Relaxed structures: CaMg2Bi2

Films of CaMg2Bi2 with (11-20) faces were cut to different thicknesses. Each has the bulk's composition, and bare surfaces. The in-plane lattice was held at the bulk's, and all atoms relaxed.

The (11-20) surface of CaMg2Bi2 (P-3m1), 4.7 Å film, relaxed in PBEsol (VASP):
10
Lattice="7.5976 0 0 0 8.1986 0 0 0 15.3671" pbc="T T F"
Bi 5.722 1.487 6.256
Bi 1.876 6.711 6.256
Mg 2.852 1.215 6.79
Mg 4.746 6.984 6.79
Ca 0 4.099 7.021
Ca 0 0 8.347
Mg 4.746 2.885 8.577
Mg 2.852 5.314 8.577
Bi 1.876 2.612 9.111
Bi 5.722 5.586 9.111

The (11-20) surface of CaMg2Bi2 (P-3m1), 4.7 Å film, relaxed in PBE (SIESTA):
10
Lattice="7.7368 0 0 0 8.3309 0 0 0 15.3671" pbc="T T F"
Bi 5.819 1.528 6.196
Bi 1.917 6.803 6.196
Mg 2.898 1.237 6.79
Mg 4.838 7.094 6.79
Ca 0 4.165 7.076
Ca 0 0 8.291
Mg 4.838 2.929 8.577
Mg 2.898 5.402 8.577
Bi 1.917 2.637 9.171
Bi 5.819 5.694 9.171

The (11-20) surface of CaMg2Bi2 (P-3m1), 7.1 Å film, relaxed in PBEsol (VASP):
15
Lattice="7.5976 0 0 0 8.1986 0 0 0 17.7342" pbc="T T F"
Bi 5.765 1.441 6.282
Bi 1.833 6.758 6.282
Mg 2.903 1.191 6.687
Mg 4.695 7.008 6.687
Ca 0 4.099 6.762
Ca 0 0 8.867
Mg 4.935 2.545 8.867
Bi 1.878 2.778 8.867
Bi 5.72 5.42 8.867
Mg 2.663 5.654 8.867
Mg 2.903 1.191 11.047
Ca 0 4.099 10.972
Mg 4.695 7.008 11.047
Bi 5.765 1.441 11.452
Bi 1.833 6.758 11.452

The (11-20) surface of CaMg2Bi2 (P-3m1), 7.1 Å film, relaxed in PBE (SIESTA):
15
Lattice="7.7368 0 0 0 8.3309 0 0 0 17.7342" pbc="T T F"
Bi 5.87 1.467 6.213
Bi 1.867 6.864 6.213
Mg 2.957 1.216 6.638
Mg 4.78 7.115 6.638
Ca 0 4.165 6.77
Ca 0 0 8.867
Mg 5.047 2.54 8.867
Bi 1.938 2.836 8.867
Bi 5.799 5.494 8.867
Mg 2.69 5.791 8.867
Ca 0 4.165 10.964
Mg 2.957 1.216 11.096
Mg 4.78 7.115 11.096
Bi 5.87 1.467 11.521
Bi 1.867 6.864 11.521

The (11-20) surface of CaMg2Bi2 (P-3m1), 9.5 Å film, relaxed in PBEsol (VASP):
20
Lattice="7.5976 0 0 0 8.1986 0 0 0 20.1013" pbc="T T F"
Bi 5.727 1.471 6.292
Bi 1.87 6.728 6.292
Mg 2.871 1.191 6.734
Mg 4.726 7.008 6.734
Ca 0 4.099 6.821
Ca 0 0 8.668
Mg 4.811 2.702 8.769
Mg 2.787 5.497 8.769
Bi 1.811 2.736 8.924
Bi 5.786 5.462 8.924
Bi 5.786 1.363 11.177
Bi 1.811 6.836 11.177
Mg 2.787 1.397 11.332
Mg 4.811 6.801 11.332
Ca 0 4.099 11.433
Ca 0 0 13.28
Mg 4.726 2.909 13.367
Mg 2.871 5.29 13.367
Bi 1.87 2.628 13.81
Bi 5.727 5.57 13.81

The (11-20) surface of CaMg2Bi2 (P-3m1), 9.5 Å film, relaxed in PBE (SIESTA):
20
Lattice="7.7368 0 0 0 8.3309 0 0 0 20.1013" pbc="T T F"
Bi 5.821 1.509 6.193
Bi 1.916 6.822 6.193
Mg 2.914 1.211 6.692
Mg 4.823 7.12 6.692
Ca 0 4.165 6.815
Ca 0 0 8.587
Mg 4.891 2.75 8.72
Mg 2.846 5.581 8.72
Bi 1.845 2.777 8.931
Bi 5.892 5.553 8.931
Bi 5.892 1.388 11.17
Bi 1.845 6.943 11.17
Mg 2.846 1.415 11.381
Mg 4.891 6.916 11.381
Ca 0 4.165 11.514
Ca 0 0 13.287
Mg 4.823 2.954 13.409
Mg 2.914 5.376 13.409
Bi 1.916 2.656 13.908
Bi 5.821 5.675 13.908
